Crystal record: Sr2Hg2PAs (P-6m2)

This crystal was derived from Sr2Au2PAs (P-6m2) by replacing Au by Hg.

How was it computed?
Structure relaxed by r2SCAN in our DFT code. Relaxed separately: the hybrid HSE06 (our DFT code), PBEsol (our DFT code) and the machine-learned potential PET-OMat-S.

Computing times, on virtual CPUs of a shared AMD EPYC server
Method | k-points | One run
r2SCAN (our DFT code) | 10×10×5 | 88 s on 1 CPU
r2SCAN (VASP) | 10×10×5 | not given
PBEsol (our DFT code) | 10×10×5 | 73 s on 1 CPU
rSCAN (GPAW) | 10×10×5 | not given
rMS-RPBEl (VASP) | 10×10×5 | not given
HSE06 (our DFT code) | 10×10×5 | 49 s on 8 CPUs
HSE12+SOC (our DFT code) | 10×10×5 | 4.5 min on 16 CPUs
PET-OMat-S | n/a | under 1 s on 1 CPU
One run is the wall time to compute the 6-atom cell from scratch, at fixed geometry with those k-points, plus any analysis of its bands, orbitals and charges, which differs between methods.

A machine-learned potential finds that this structure, once disturbed, distorts and gains at least 90 meV per atom. The formation energy's elemental references include orthorhombic P. HSE06 tends to make a metal's bands too wide and its moments too large, so a GGA is often nearer to measurement. The density of states is a broadened average over interpolated bands, and can be 20% or more from the value at the Fermi level itself.

What does the calculation predict?
Property | Method and value
Formation energy (eV/atom) | r2SCAN gives −0.658, HSE06 gives −0.585, PBEsol gives −0.601, PET-OMat-S gives −0.562
Volume per atom (Å³) | r2SCAN gives 26.51, HSE06 gives 26.69, PBEsol gives 25.37, PET-OMat-S gives 27.16
Density of states at E_F (states/eV per atom) | r2SCAN gives 0.42, HSE06 gives 0.38, PBEsol gives 0.45
Highest phonon at Γ (cm⁻¹) | r2SCAN gives 146, PBEsol gives 152, PET-OMat-S gives 143

It has no band gap in r2SCAN. It has none in HSE06 or HSE12+SOC either. r2SCAN+SOC in our DFT code has no result, as its electronic state failed the program's own checks.

What is known of its stability?
At 0 K, r2SCAN finds no imaginary vibration at the zone centre, though PBEsol finds it unstable against strain.

Where are the atoms?
The crystal is hexagonal (P-6m2). Its primitive cell in fractional coordinates:
a, b, c = 4.828, 4.828, 7.878 Å; α, β, γ = 90°, 90°, 120°
P 0.6667 0.3333 0
As 0.3333 0.6667 0.5
Sr 0 0 0.2448
Sr 0 0 0.7552
Hg 0.3333 0.6667 0
Hg 0.6667 0.3333 0.5